Relaxed structures: CoAl

A uniaxial stress strained CoAl along [111]. Positive strain is tensile. The atoms and the rest of the lattice relaxed, so that the only stress is the imposed one.

CoAl (Pm-3m), -1% uniaxial strain along [111], relaxed in PBE (VASP):
{"group": "R-3m", "cell": {"a": 4.04, "c": 4.889}, "sites": [["Al", "3a", 0, 0, 0], ["Co", "3b", 0, 0, 0.5]]}

CoAl (Pm-3m), +1% uniaxial strain along [111], relaxed in PBE (VASP):
{"group": "R-3m", "cell": {"a": 4.025, "c": 4.988}, "sites": [["Al", "3a", 0, 0, 0], ["Co", "3b", 0, 0, 0.5]]}

CoAl (Pm-3m), +2% uniaxial strain along [111], relaxed in PBE (VASP):
{"group": "R-3m", "cell": {"a": 4.017, "c": 5.037}, "sites": [["Al", "3a", 0, 0, 0], ["Co", "3b", 0, 0, 0.5]]}

CoAl (Pm-3m), +2% uniaxial strain along [111], other dimensions held, relaxed in PBE (VASP):
{"group": "R-3m", "cell": {"a": 4.032, "c": 5.037}, "sites": [["Al", "3a", 0, 0, 0], ["Co", "3b", 0, 0, 0.5]]}
